Crystal record: Ag3PtAu2 (C2)

This crystal was modelled from Au (Fm-3m) by replacing 66.7% of the Au by Ag in an ordered pattern, then replacing 25% of the Ag by Pt in an ordered pattern.

We optimised the atoms and lattice with plane-wave r2SCAN in our DFT code, keeping the symmetry. For comparison we relaxed it with PBEsol (our DFT code) and the machine-learned potential PET-OMat-S.

Computing times, on virtual CPUs of a shared Intel Xeon (Granite Rapids) server
Method | k-points | One run
r2SCAN (our DFT code) | 8×10×10 | 5.7 min on 2 CPUs
r2SCAN (VASP) | 8×10×10 | not given
PBEsol (our DFT code) | 8×10×10 | 6.3 min on 1 CPU
PET-OMat-S | n/a | under 1 s on 1 CPU
One run is the wall time to compute the 6-atom cell from scratch, at fixed geometry with those k-points, plus any analysis of its bands, orbitals and charges, which differs between methods.

The density of states is a broadened average over interpolated bands, and can be 20% or more from the value at the Fermi level itself.

{"space_group": "C2 (No. 5)", "abc_angstrom": [4.996, 8.646, 5.014], "angles": [90, 110.38, 90], "sites": [["Au", "2a", 0, 0.0011, 0], ["Pt", "2a", 0, 0.3329, 0], ["Ag", "2a", 0, 0.6664, 0], ["Ag", "2b", 0, 0.1685, 0.5], ["Ag", "2b", 0, 0.4979, 0.5], ["Au", "2b", 0, 0.8331, 0.5]]}

Property | r2SCAN | PBEsol | PET-OMat-S
Formation energy (eV/atom) | −0.056 | −0.029 | −0.046
Volume per atom (Å³) | 16.92 | 16.40 | 17.32
Bulk modulus (GPa) | n/a | n/a | 126
Density of states within 0.4 eV of E_F (states/eV per atom) | 0.29 | 0.31 | n/a

It has no band gap in r2SCAN.

At 0 K, PET-OMat-S finds no imaginary vibration in a supercell of 48 atoms. Its r2SCAN energy of mixing from Ag2Au and Pt2Au in the C2/c structure is −24 meV/atom.